Pd3Au3Al2 (R-3m)

This crystal was built from Ni3Cu3Sn2 (R-3m; itself made from Ni3Sn by substitution) by replacing Ni by Pd, then replacing Cu by Au, then replacing Sn by Al.

PBE: plane-wave DFT (VASP), gave the structure
MACE-MPA-0: machine-learned potential, relaxed for itself

Computing times, on virtual CPUs of a shared server
Method | k-points | One run
PBE (VASP) | 10×10×10 | 4.3 min on 1 CPU
MACE-MPA-0 | n/a | under 1 s on 1 CPU
One run is the wall time to compute the 8-atom cell from scratch, at fixed geometry with those k-points, plus any analysis of its bands, orbitals and charges, which differs between methods.

The density of states is a broadened average over interpolated bands, and can be 20% or more from the value at the Fermi level itself.

{"space_group": "R-3m (No. 166, hexagonal axes)", "abc_angstrom": [4.326, 4.326, 24.964], "angles": [90, 90, 120], "sites": [["Pd", "3a", 0, 0, 0], ["Pd", "6c", 0, 0, 0.3887], ["Au", "3b", 0, 0, 0.5], ["Au", "6c", 0, 0, 0.114], ["Al", "6c", 0, 0, 0.2825]]}

Property | PBE | MACE-MPA-0
Formation energy (eV/atom) | −0.441 | −0.453
Volume per atom (Å³) | 16.86 | 16.80
Bulk modulus (GPa) | n/a | 104
Density of states at E_F (states/eV per atom) | 0.35 | n/a

It has no band gap in PBE.

At 0 K, MACE-MPA-0 finds a vibration that is very soft or unstable.